Relaxed structures: C5H5Br2N

Hydrostatic pressure was applied to C5H5Br2N. The atoms and the lattice relaxed at each pressure.

C5H5Br2N (Pca21), relaxed in r2SCAN+D3(BJ) (our DFT code):
{"group": "Pca2_1", "cell": {"a": 14.206, "b": 4.508, "c": 10.597}, "sites": [["Br", "4a", 0.1004, 0.8673, 0.2339], ["Br", "4a", 0.1251, 0.7192, 0.5351], ["C", "4a", 0.0691, 0.6345, 0.9078], ["C", "4a", 0.1302, 0.4233, 0.9533], ["C", "4a", 0.1324, 0.5924, 0.704], ["C", "4a", 0.1945, 0.2971, 0.8703], ["C", "4a", 0.1966, 0.3833, 0.7445], ["H", "4a", 0.0176, 0.7485, 0.965], ["H", "4a", 0.0187, 0.8613, 0.755], ["H", "4a", 0.1264, 0.3603, 0.0517], ["H", "4a", 0.2443, 0.1309, 0.9017], ["H", "4a", 0.2474, 0.288, 0.6806], ["N", "4a", 0.0712, 0.7112, 0.7856]]}

C5H5Br2N (Pca21), relaxed in rVV10 (our DFT code):
{"group": "Pca2_1", "cell": {"a": 14.294, "b": 4.489, "c": 10.561}, "sites": [["Br", "4a", 0.1026, 0.8627, 0.2335], ["Br", "4a", 0.125, 0.7199, 0.5302], ["C", "4a", 0.0694, 0.6325, 0.9093], ["C", "4a", 0.1311, 0.4204, 0.9548], ["C", "4a", 0.1327, 0.5915, 0.7027], ["C", "4a", 0.1955, 0.2942, 0.8708], ["C", "4a", 0.1973, 0.3817, 0.7438], ["H", "4a", 0.0178, 0.7464, 0.9674], ["H", "4a", 0.0185, 0.8607, 0.7546], ["H", "4a", 0.1276, 0.3561, 0.0541], ["H", "4a", 0.2457, 0.1272, 0.9025], ["H", "4a", 0.2482, 0.2852, 0.6793], ["N", "4a", 0.0712, 0.7103, 0.7855]]}

C5H5Br2N (Pca21), relaxed in optB86b-vdW (VASP):
{"group": "Pca2_1", "cell": {"a": 14.187, "b": 4.487, "c": 10.559}, "sites": [["Br", "4a", 0.1021, 0.8591, 0.2347], ["Br", "4a", 0.1254, 0.7207, 0.5313], ["C", "4a", 0.0683, 0.6368, 0.9085], ["C", "4a", 0.1294, 0.4218, 0.9545], ["C", "4a", 0.1324, 0.5934, 0.7028], ["C", "4a", 0.194, 0.2933, 0.8708], ["C", "4a", 0.1965, 0.3808, 0.7439], ["H", "4a", 0.0164, 0.7533, 0.9665], ["H", "4a", 0.018, 0.868, 0.7541], ["H", "4a", 0.1251, 0.3571, 0.054], ["H", "4a", 0.2439, 0.1234, 0.9029], ["H", "4a", 0.2477, 0.282, 0.6793], ["N", "4a", 0.0709, 0.7146, 0.7852]]}

C5H5Br2N (Pca21), relaxed in vdW-DF3-opt2 (Quantum ESPRESSO):
{"group": "Pca2_1", "cell": {"a": 14.148, "b": 4.47, "c": 10.556}, "sites": [["Br", "4a", 0.102, 0.8584, 0.2341], ["Br", "4a", 0.1252, 0.7203, 0.5311], ["C", "4a", 0.0686, 0.6368, 0.9088], ["C", "4a", 0.1298, 0.421, 0.9545], ["C", "4a", 0.1324, 0.5927, 0.7029], ["C", "4a", 0.1943, 0.2918, 0.8706], ["C", "4a", 0.1967, 0.3794, 0.7438], ["H", "4a", 0.0165, 0.7541, 0.9673], ["H", "4a", 0.0172, 0.8697, 0.7542], ["H", "4a", 0.1257, 0.3559, 0.0545], ["H", "4a", 0.2446, 0.1205, 0.9027], ["H", "4a", 0.2481, 0.2797, 0.6788], ["N", "4a", 0.0709, 0.7148, 0.7853]]}

C5H5Br2N (Pca21), relaxed in r2SCAN+rVV10 (our DFT code):
{"group": "Pca2_1", "cell": {"a": 14.122, "b": 4.484, "c": 10.601}, "sites": [["Br", "4a", 0.101, 0.8614, 0.2333], ["Br", "4a", 0.1254, 0.7187, 0.5351], ["C", "4a", 0.0687, 0.6359, 0.9077], ["C", "4a", 0.1298, 0.4224, 0.9534], ["C", "4a", 0.1325, 0.592, 0.7041], ["C", "4a", 0.1943, 0.2944, 0.8705], ["C", "4a", 0.1968, 0.3809, 0.7447], ["H", "4a", 0.0169, 0.7516, 0.9648], ["H", "4a", 0.0186, 0.8645, 0.7546], ["H", "4a", 0.1257, 0.3593, 0.0518], ["H", "4a", 0.2442, 0.1263, 0.9022], ["H", "4a", 0.2479, 0.284, 0.6808], ["N", "4a", 0.0711, 0.7128, 0.7855]]}

C5H5Br2N (Pca21), relaxed in HSE06+D3(BJ) (our DFT code):
{"group": "Pca2_1", "cell": {"a": 14.233, "b": 4.524, "c": 10.545}, "sites": [["Br", "4a", 0.1006, 0.8734, 0.2346], ["Br", "4a", 0.125, 0.7199, 0.535], ["C", "4a", 0.069, 0.6324, 0.9076], ["C", "4a", 0.1304, 0.4245, 0.9535], ["C", "4a", 0.1321, 0.5929, 0.7035], ["C", "4a", 0.1946, 0.3008, 0.8703], ["C", "4a", 0.1965, 0.3865, 0.7442], ["H", "4a", 0.0173, 0.7442, 0.9653], ["H", "4a", 0.0184, 0.8569, 0.755], ["H", "4a", 0.1267, 0.3617, 0.0523], ["H", "4a", 0.2448, 0.1366, 0.9018], ["H", "4a", 0.2474, 0.2924, 0.6802], ["N", "4a", 0.0709, 0.7085, 0.7854]]}

C5H5Br2N (Pca21), relaxed in vdW-DF-C09 (SIESTA) (doubtful: it relaxed to a cell whose proportions differ from the given one's by over 8%):
{"group": "Pca2_1", "cell": {"a": 14.632, "b": 4.213, "c": 10.617}, "sites": [["Br", "4a", 0.1, 0.857, 0.2359], ["Br", "4a", 0.1211, 0.7194, 0.5286], ["C", "4a", 0.0708, 0.6377, 0.9092], ["C", "4a", 0.1316, 0.5943, 0.701], ["C", "4a", 0.1342, 0.4149, 0.956], ["C", "4a", 0.1989, 0.3767, 0.7424], ["C", "4a", 0.1989, 0.2835, 0.8709], ["H", "4a", 0.0141, 0.8759, 0.7542], ["H", "4a", 0.0183, 0.7595, 0.9693], ["H", "4a", 0.1306, 0.3453, 0.0581], ["H", "4a", 0.2491, 0.1038, 0.4025], ["H", "4a", 0.2494, 0.274, 0.176], ["N", "4a", 0.0703, 0.7173, 0.7846]]}

C5H5Br2N (Pca21), at 1.5 GPa, relaxed in r2SCAN+D3(BJ) (our DFT code):
{"group": "Pca2_1", "cell": {"a": 14.04, "b": 4.228, "c": 10.486}, "sites": [["Br", "4a", 0.1011, 0.8469, 0.2325], ["Br", "4a", 0.1235, 0.7132, 0.5314], ["C", "4a", 0.071, 0.6365, 0.909], ["C", "4a", 0.1332, 0.5861, 0.7026], ["C", "4a", 0.1341, 0.4159, 0.9552], ["C", "4a", 0.199, 0.2823, 0.8712], ["C", "4a", 0.1997, 0.3694, 0.7437], ["H", "4a", 0.0175, 0.8685, 0.7538], ["H", "4a", 0.0191, 0.7584, 0.967], ["H", "4a", 0.1308, 0.3514, 0.0548], ["H", "4a", 0.2492, 0.2668, 0.179], ["H", "4a", 0.2498, 0.1082, 0.4031], ["N", "4a", 0.0716, 0.7126, 0.7851]]}

C5H5Br2N (Pca21), at 1.5 GPa, relaxed in rVV10 (our DFT code):
{"group": "Pca2_1", "cell": {"a": 14.192, "b": 4.209, "c": 10.477}, "sites": [["Br", "4a", 0.1026, 0.8439, 0.2322], ["Br", "4a", 0.1233, 0.7114, 0.5271], ["C", "4a", 0.0711, 0.6331, 0.91], ["C", "4a", 0.1332, 0.5832, 0.7015], ["C", "4a", 0.1348, 0.4128, 0.9564], ["C", "4a", 0.1998, 0.2794, 0.8719], ["C", "4a", 0.2002, 0.367, 0.7434], ["H", "4a", 0.0172, 0.8647, 0.7531], ["H", "4a", 0.0193, 0.7549, 0.9685], ["H", "4a", 0.1319, 0.3476, 0.0568], ["H", "4a", 0.2487, 0.1053, 0.4044], ["H", "4a", 0.2487, 0.2635, 0.1784], ["N", "4a", 0.0713, 0.7089, 0.7848]]}

C5H5Br2N (Pca21), at 1.5 GPa, relaxed in vdW-DF3-opt2 (Quantum ESPRESSO):
{"group": "Pca2_1", "cell": {"a": 14.092, "b": 4.174, "c": 10.454}, "sites": [["Br", "4a", 0.1026, 0.8404, 0.2328], ["Br", "4a", 0.1232, 0.7138, 0.5275], ["C", "4a", 0.0702, 0.6368, 0.9097], ["C", "4a", 0.1329, 0.586, 0.7015], ["C", "4a", 0.1336, 0.4127, 0.9563], ["C", "4a", 0.1989, 0.2776, 0.8718], ["C", "4a", 0.1998, 0.3667, 0.7433], ["H", "4a", 0.0156, 0.8741, 0.7527], ["H", "4a", 0.0177, 0.7614, 0.9688], ["H", "4a", 0.1301, 0.3451, 0.0574], ["H", "4a", 0.2485, 0.2607, 0.1777], ["H", "4a", 0.2494, 0.0989, 0.4045], ["N", "4a", 0.0708, 0.714, 0.7846]]}

C5H5Br2N (Pca21), at 1.5 GPa, relaxed in r2SCAN+rVV10 (our DFT code):
{"group": "Pca2_1", "cell": {"a": 14.009, "b": 4.209, "c": 10.488}, "sites": [["Br", "4a", 0.1015, 0.8431, 0.2322], ["Br", "4a", 0.1236, 0.7129, 0.5315], ["C", "4a", 0.0705, 0.6366, 0.9089], ["C", "4a", 0.1331, 0.5856, 0.7027], ["C", "4a", 0.1336, 0.4143, 0.9553], ["C", "4a", 0.1988, 0.2798, 0.8713], ["C", "4a", 0.1997, 0.3675, 0.7438], ["H", "4a", 0.0173, 0.8702, 0.7536], ["H", "4a", 0.0185, 0.7596, 0.9668], ["H", "4a", 0.1301, 0.3491, 0.0549], ["H", "4a", 0.249, 0.2642, 0.1791], ["H", "4a", 0.25, 0.1042, 0.9034], ["N", "4a", 0.0714, 0.7131, 0.785]]}

C5H5Br2N (Pca21), at 1.5 GPa, relaxed in HSE06+D3(BJ) (our DFT code):
{"group": "Pca2_1", "cell": {"a": 14.075, "b": 4.236, "c": 10.411}, "sites": [["Br", "4a", 0.1018, 0.8545, 0.2324], ["Br", "4a", 0.1237, 0.7139, 0.5306], ["C", "4a", 0.0705, 0.634, 0.9089], ["C", "4a", 0.1329, 0.5861, 0.7018], ["C", "4a", 0.1338, 0.4167, 0.9558], ["C", "4a", 0.1988, 0.2853, 0.8716], ["C", "4a", 0.1995, 0.372, 0.7435], ["H", "4a", 0.0172, 0.8635, 0.7533], ["H", "4a", 0.0185, 0.7539, 0.9673], ["H", "4a", 0.1307, 0.3528, 0.0561], ["H", "4a", 0.2491, 0.2706, 0.1787], ["H", "4a", 0.2496, 0.1133, 0.4038], ["N", "4a", 0.0711, 0.7093, 0.7847]]}

C5H5Br2N (Pca21), at 3 GPa, relaxed in r2SCAN+D3(BJ) (our DFT code):
{"group": "Pca2_1", "cell": {"a": 14.124, "b": 4.001, "c": 10.4}, "sites": [["Br", "4a", 0.1016, 0.8387, 0.232], ["Br", "4a", 0.1212, 0.7115, 0.5288], ["C", "4a", 0.0719, 0.6354, 0.9098], ["C", "4a", 0.1331, 0.5836, 0.7015], ["C", "4a", 0.1372, 0.4116, 0.9565], ["C", "4a", 0.202, 0.3658, 0.7432], ["C", "4a", 0.2028, 0.2771, 0.8719], ["H", "4a", 0.0155, 0.8685, 0.7529], ["H", "4a", 0.0197, 0.76, 0.9682], ["H", "4a", 0.1345, 0.3444, 0.057], ["H", "4a", 0.2447, 0.0996, 0.4042], ["H", "4a", 0.2467, 0.2611, 0.178], ["N", "4a", 0.0709, 0.7108, 0.7846]]}

C5H5Br2N (Pca21), at 3 GPa, relaxed in rVV10 (our DFT code):
{"group": "Pca2_1", "cell": {"a": 14.195, "b": 4.012, "c": 10.408}, "sites": [["Br", "4a", 0.1029, 0.8333, 0.2317], ["Br", "4a", 0.1215, 0.7105, 0.5251], ["C", "4a", 0.0717, 0.6333, 0.9107], ["C", "4a", 0.1333, 0.5819, 0.7008], ["C", "4a", 0.1371, 0.4084, 0.9574], ["C", "4a", 0.2021, 0.3634, 0.743], ["C", "4a", 0.2028, 0.2735, 0.8724], ["H", "4a", 0.0156, 0.8681, 0.7525], ["H", "4a", 0.0195, 0.7585, 0.9697], ["H", "4a", 0.1343, 0.3393, 0.0582], ["H", "4a", 0.2449, 0.0944, 0.4051], ["H", "4a", 0.2465, 0.2572, 0.1776], ["N", "4a", 0.0708, 0.7094, 0.7845]]}

C5H5Br2N (Pca21), at 3 GPa, relaxed in vdW-DF3-opt2 (Quantum ESPRESSO):
{"group": "Pca2_1", "cell": {"a": 14.398, "b": 3.873, "c": 10.4}, "sites": [["Br", "4a", 0.102, 0.836, 0.2335], ["Br", "4a", 0.1189, 0.7071, 0.5249], ["C", "4a", 0.0737, 0.6361, 0.9106], ["C", "4a", 0.1326, 0.5816, 0.7003], ["C", "4a", 0.1406, 0.4138, 0.9575], ["C", "4a", 0.2029, 0.3659, 0.7423], ["C", "4a", 0.2058, 0.2788, 0.8721], ["H", "4a", 0.0134, 0.8673, 0.7521], ["H", "4a", 0.0213, 0.7622, 0.9706], ["H", "4a", 0.1392, 0.3466, 0.0597], ["H", "4a", 0.2401, 0.1002, 0.4048], ["H", "4a", 0.246, 0.2579, 0.176], ["N", "4a", 0.0705, 0.7084, 0.7841]]}

C5H5Br2N (Pca21), at 3 GPa, relaxed in r2SCAN+rVV10 (our DFT code):
{"group": "Pca2_1", "cell": {"a": 14.141, "b": 3.969, "c": 10.409}, "sites": [["Br", "4a", 0.1017, 0.836, 0.232], ["Br", "4a", 0.1209, 0.71, 0.5287], ["C", "4a", 0.0722, 0.6349, 0.9098], ["C", "4a", 0.133, 0.5822, 0.7016], ["C", "4a", 0.1378, 0.4109, 0.9566], ["C", "4a", 0.2024, 0.3646, 0.7432], ["C", "4a", 0.2034, 0.276, 0.8719], ["H", "4a", 0.0152, 0.8681, 0.7528], ["H", "4a", 0.0198, 0.7603, 0.9683], ["H", "4a", 0.1354, 0.3435, 0.0571], ["H", "4a", 0.2437, 0.0979, 0.4042], ["H", "4a", 0.2464, 0.2595, 0.1778], ["N", "4a", 0.0708, 0.7101, 0.7846]]}

C5H5Br2N (Pca21), at 3 GPa, relaxed in HSE06+D3(BJ) (our DFT code):
{"group": "Pca2_1", "cell": {"a": 14.192, "b": 3.986, "c": 10.334}, "sites": [["Br", "4a", 0.1022, 0.8451, 0.2324], ["Br", "4a", 0.1209, 0.7106, 0.5278], ["C", "4a", 0.072, 0.6336, 0.9096], ["C", "4a", 0.1326, 0.5829, 0.7007], ["C", "4a", 0.1376, 0.4132, 0.9571], ["C", "4a", 0.2018, 0.3681, 0.7429], ["C", "4a", 0.2031, 0.2805, 0.8722], ["H", "4a", 0.0151, 0.8631, 0.7524], ["H", "4a", 0.0198, 0.7566, 0.9687], ["H", "4a", 0.1354, 0.3475, 0.0583], ["H", "4a", 0.2439, 0.1053, 0.4047], ["H", "4a", 0.2469, 0.2642, 0.1775], ["N", "4a", 0.0705, 0.7075, 0.7842]]}

C5H5Br2N (Pca21), at 3 GPa, relaxed in vdW-DF-C09 (SIESTA) (doubtful: it relaxed to a cell whose proportions differ from the given one's by over 8%):
{"group": "Pca2_1", "cell": {"a": 14.751, "b": 3.721, "c": 10.424}, "sites": [["Br", "4a", 0.1009, 0.84, 0.234], ["Br", "4a", 0.1157, 0.7018, 0.522], ["C", "4a", 0.0754, 0.6408, 0.9114], ["C", "4a", 0.1317, 0.582, 0.6982], ["C", "4a", 0.144, 0.415, 0.9594], ["C", "4a", 0.2042, 0.3655, 0.7406], ["C", "4a", 0.2092, 0.2775, 0.8725], ["H", "4a", 0.0108, 0.8702, 0.752], ["H", "4a", 0.0227, 0.7709, 0.9733], ["H", "4a", 0.1427, 0.3466, 0.0641], ["H", "4a", 0.2351, 0.0941, 0.4051], ["H", "4a", 0.2445, 0.2527, 0.1727], ["N", "4a", 0.0698, 0.7098, 0.7834]]}

C5H5Br2N (Pca21), at 4.5 GPa, relaxed in r2SCAN+D3(BJ) (our DFT code):
{"group": "Pca2_1", "cell": {"a": 14.296, "b": 3.799, "c": 10.336}, "sites": [["Br", "4a", 0.1011, 0.8358, 0.2322], ["Br", "4a", 0.1177, 0.7062, 0.5266], ["C", "4a", 0.0748, 0.635, 0.9111], ["C", "4a", 0.1326, 0.5799, 0.7005], ["C", "4a", 0.1427, 0.4128, 0.9576], ["C", "4a", 0.2039, 0.3644, 0.7418], ["C", "4a", 0.2078, 0.2779, 0.8718], ["H", "4a", 0.0139, 0.8636, 0.7532], ["H", "4a", 0.0229, 0.7611, 0.9708], ["H", "4a", 0.1417, 0.3462, 0.059], ["H", "4a", 0.2378, 0.1009, 0.4037], ["H", "4a", 0.2456, 0.2574, 0.1755], ["N", "4a", 0.0707, 0.7067, 0.7848]]}

C5H5Br2N (Pca21), at 4.5 GPa, relaxed in rVV10 (our DFT code):
{"group": "Pca2_1", "cell": {"a": 14.455, "b": 3.788, "c": 10.365}, "sites": [["Br", "4a", 0.1017, 0.8335, 0.2323], ["Br", "4a", 0.1172, 0.7037, 0.5233], ["C", "4a", 0.0756, 0.633, 0.912], ["C", "4a", 0.1326, 0.5768, 0.6998], ["C", "4a", 0.1442, 0.4126, 0.9584], ["C", "4a", 0.2043, 0.3634, 0.7415], ["C", "4a", 0.209, 0.2779, 0.872], ["H", "4a", 0.0137, 0.8582, 0.7531], ["H", "4a", 0.0239, 0.7584, 0.9725], ["H", "4a", 0.144, 0.3465, 0.0602], ["H", "4a", 0.2363, 0.1017, 0.4041], ["H", "4a", 0.2455, 0.2556, 0.1747], ["N", "4a", 0.0707, 0.7026, 0.7848]]}

C5H5Br2N (Pca21), at 4.5 GPa, relaxed in vdW-DF3-opt2 (Quantum ESPRESSO):
{"group": "Pca2_1", "cell": {"a": 14.4, "b": 3.734, "c": 10.33}, "sites": [["Br", "4a", 0.1017, 0.8298, 0.233], ["Br", "4a", 0.1166, 0.7026, 0.5231], ["C", "4a", 0.0755, 0.6362, 0.9119], ["C", "4a", 0.1323, 0.5772, 0.6995], ["C", "4a", 0.1441, 0.4121, 0.9585], ["C", "4a", 0.2042, 0.3609, 0.7411], ["C", "4a", 0.209, 0.275, 0.872], ["H", "4a", 0.0123, 0.866, 0.7525], ["H", "4a", 0.0234, 0.7655, 0.9731], ["H", "4a", 0.1435, 0.3442, 0.0614], ["H", "4a", 0.2358, 0.0942, 0.4044], ["H", "4a", 0.2451, 0.2493, 0.1736], ["N", "4a", 0.0704, 0.7059, 0.7845]]}

C5H5Br2N (Pca21), at 4.5 GPa, relaxed in r2SCAN+rVV10 (our DFT code):
{"group": "Pca2_1", "cell": {"a": 14.281, "b": 3.785, "c": 10.342}, "sites": [["Br", "4a", 0.1011, 0.8326, 0.2321], ["Br", "4a", 0.1176, 0.7054, 0.5267], ["C", "4a", 0.075, 0.6349, 0.9112], ["C", "4a", 0.1326, 0.5785, 0.7006], ["C", "4a", 0.1429, 0.4115, 0.9576], ["C", "4a", 0.2041, 0.3627, 0.7417], ["C", "4a", 0.2081, 0.2762, 0.8717], ["H", "4a", 0.0138, 0.8637, 0.7531], ["H", "4a", 0.0229, 0.7619, 0.9709], ["H", "4a", 0.1419, 0.3446, 0.0591], ["H", "4a", 0.2374, 0.0982, 0.4037], ["H", "4a", 0.2453, 0.2549, 0.1752], ["N", "4a", 0.0707, 0.7062, 0.7849]]}

C5H5Br2N (Pca21), at 4.5 GPa, relaxed in HSE06+D3(BJ) (our DFT code):
{"group": "Pca2_1", "cell": {"a": 14.341, "b": 3.786, "c": 10.267}, "sites": [["Br", "4a", 0.1017, 0.8426, 0.2324], ["Br", "4a", 0.1176, 0.7058, 0.5255], ["C", "4a", 0.0748, 0.6333, 0.911], ["C", "4a", 0.1324, 0.5795, 0.6997], ["C", "4a", 0.1428, 0.4139, 0.9582], ["C", "4a", 0.2037, 0.3664, 0.7416], ["C", "4a", 0.2079, 0.2807, 0.8721], ["H", "4a", 0.0138, 0.8583, 0.7527], ["H", "4a", 0.0228, 0.7576, 0.9713], ["H", "4a", 0.142, 0.3489, 0.0604], ["H", "4a", 0.2374, 0.1058, 0.4043], ["H", "4a", 0.2455, 0.2604, 0.1751], ["N", "4a", 0.0705, 0.7035, 0.7843]]}

C5H5Br2N (Pca21), at 4.5 GPa, relaxed in vdW-DF-C09 (SIESTA):
{"group": "Pca2_1", "cell": {"a": 14.638, "b": 3.624, "c": 10.345}, "sites": [["Br", "4a", 0.1009, 0.8313, 0.2329], ["Br", "4a", 0.1139, 0.6949, 0.5201], ["C", "4a", 0.0769, 0.6427, 0.9127], ["C", "4a", 0.1316, 0.5761, 0.6974], ["C", "4a", 0.1465, 0.4126, 0.9605], ["C", "4a", 0.2053, 0.357, 0.7395], ["C", "4a", 0.2116, 0.2707, 0.8726], ["H", "4a", 0.0102, 0.8717, 0.7521], ["H", "4a", 0.0245, 0.7782, 0.9756], ["H", "4a", 0.1455, 0.344, 0.0659], ["H", "4a", 0.2321, 0.083, 0.405], ["H", "4a", 0.244, 0.2381, 0.1705], ["N", "4a", 0.0699, 0.7086, 0.7837]]}

C5H5Br2N (Pca21), at 6 GPa, relaxed in r2SCAN+D3(BJ) (our DFT code):
{"group": "Pca2_1", "cell": {"a": 14.285, "b": 3.69, "c": 10.273}, "sites": [["Br", "4a", 0.1008, 0.831, 0.2318], ["Br", "4a", 0.1155, 0.7011, 0.5249], ["C", "4a", 0.0767, 0.6364, 0.9124], ["C", "4a", 0.1322, 0.575, 0.6997], ["C", "4a", 0.1459, 0.413, 0.9586], ["C", "4a", 0.2048, 0.3593, 0.7406], ["C", "4a", 0.2107, 0.275, 0.8715], ["H", "4a", 0.0132, 0.8626, 0.7537], ["H", "4a", 0.0252, 0.7657, 0.9733], ["H", "4a", 0.1459, 0.3473, 0.0606], ["H", "4a", 0.234, 0.0967, 0.4031], ["H", "4a", 0.2453, 0.2479, 0.1731], ["N", "4a", 0.0708, 0.7047, 0.7852]]}

C5H5Br2N (Pca21), at 6 GPa, relaxed in rVV10 (our DFT code):
{"group": "Pca2_1", "cell": {"a": 14.403, "b": 3.694, "c": 10.303}, "sites": [["Br", "4a", 0.1016, 0.8277, 0.2316], ["Br", "4a", 0.1153, 0.7, 0.522], ["C", "4a", 0.077, 0.634, 0.9133], ["C", "4a", 0.1323, 0.5737, 0.6992], ["C", "4a", 0.1466, 0.4108, 0.9591], ["C", "4a", 0.205, 0.3585, 0.7403], ["C", "4a", 0.2112, 0.2737, 0.8716], ["H", "4a", 0.013, 0.8596, 0.7539], ["H", "4a", 0.0256, 0.7627, 0.9748], ["H", "4a", 0.1469, 0.3437, 0.0615], ["H", "4a", 0.2335, 0.0947, 0.4033], ["H", "4a", 0.2453, 0.2465, 0.1726], ["N", "4a", 0.0706, 0.702, 0.7854]]}

C5H5Br2N (Pca21), at 6 GPa, relaxed in optB86b-vdW (VASP):
{"group": "Pca2_1", "cell": {"a": 14.39, "b": 3.639, "c": 10.269}, "sites": [["Br", "4a", 0.1015, 0.8249, 0.2328], ["Br", "4a", 0.1146, 0.6967, 0.5217], ["C", "4a", 0.0771, 0.6375, 0.9131], ["C", "4a", 0.1319, 0.5724, 0.6987], ["C", "4a", 0.1467, 0.4119, 0.9594], ["C", "4a", 0.205, 0.3557, 0.74], ["C", "4a", 0.2114, 0.2719, 0.8718], ["H", "4a", 0.0123, 0.8637, 0.7532], ["H", "4a", 0.0256, 0.7696, 0.975], ["H", "4a", 0.147, 0.345, 0.0625], ["H", "4a", 0.2329, 0.0906, 0.4038], ["H", "4a", 0.2454, 0.2401, 0.1718], ["N", "4a", 0.0704, 0.7037, 0.7849]]}

C5H5Br2N (Pca21), at 6 GPa, relaxed in vdW-DF3-opt2 (Quantum ESPRESSO):
{"group": "Pca2_1", "cell": {"a": 14.369, "b": 3.632, "c": 10.268}, "sites": [["Br", "4a", 0.1015, 0.8244, 0.2324], ["Br", "4a", 0.1146, 0.6968, 0.5216], ["C", "4a", 0.0772, 0.6378, 0.9132], ["C", "4a", 0.1319, 0.5725, 0.6988], ["C", "4a", 0.147, 0.4117, 0.9593], ["C", "4a", 0.2051, 0.3555, 0.74], ["C", "4a", 0.2116, 0.2715, 0.8717], ["H", "4a", 0.0116, 0.8655, 0.7531], ["H", "4a", 0.0255, 0.7704, 0.9755], ["H", "4a", 0.1473, 0.3443, 0.0629], ["H", "4a", 0.2323, 0.089, 0.4037], ["H", "4a", 0.245, 0.2392, 0.1714], ["N", "4a", 0.0704, 0.7041, 0.785]]}

C5H5Br2N (Pca21), at 6 GPa, relaxed in r2SCAN+rVV10 (our DFT code):
{"group": "Pca2_1", "cell": {"a": 14.276, "b": 3.676, "c": 10.278}, "sites": [["Br", "4a", 0.1008, 0.8288, 0.2317], ["Br", "4a", 0.1153, 0.7005, 0.525], ["C", "4a", 0.0769, 0.6364, 0.9125], ["C", "4a", 0.1322, 0.5738, 0.6998], ["C", "4a", 0.1463, 0.4122, 0.9586], ["C", "4a", 0.205, 0.3577, 0.7405], ["C", "4a", 0.211, 0.2739, 0.8714], ["H", "4a", 0.013, 0.8625, 0.7537], ["H", "4a", 0.0253, 0.7667, 0.9734], ["H", "4a", 0.1462, 0.3465, 0.0608], ["H", "4a", 0.2335, 0.095, 0.4031], ["H", "4a", 0.2451, 0.2456, 0.1728], ["N", "4a", 0.0708, 0.7042, 0.7853]]}

C5H5Br2N (Pca21), at 6 GPa, relaxed in HSE06+D3(BJ) (our DFT code):
{"group": "Pca2_1", "cell": {"a": 14.314, "b": 3.676, "c": 10.205}, "sites": [["Br", "4a", 0.1013, 0.8369, 0.2321], ["Br", "4a", 0.1155, 0.7003, 0.5239], ["C", "4a", 0.0766, 0.6349, 0.9122], ["C", "4a", 0.1321, 0.5744, 0.6989], ["C", "4a", 0.146, 0.414, 0.9591], ["C", "4a", 0.2047, 0.3603, 0.7404], ["C", "4a", 0.2106, 0.2769, 0.8718], ["H", "4a", 0.013, 0.8576, 0.7532], ["H", "4a", 0.0251, 0.7631, 0.9737], ["H", "4a", 0.1461, 0.3503, 0.062], ["H", "4a", 0.2337, 0.1002, 0.4037], ["H", "4a", 0.2453, 0.2495, 0.1729], ["N", "4a", 0.0706, 0.7016, 0.7847]]}
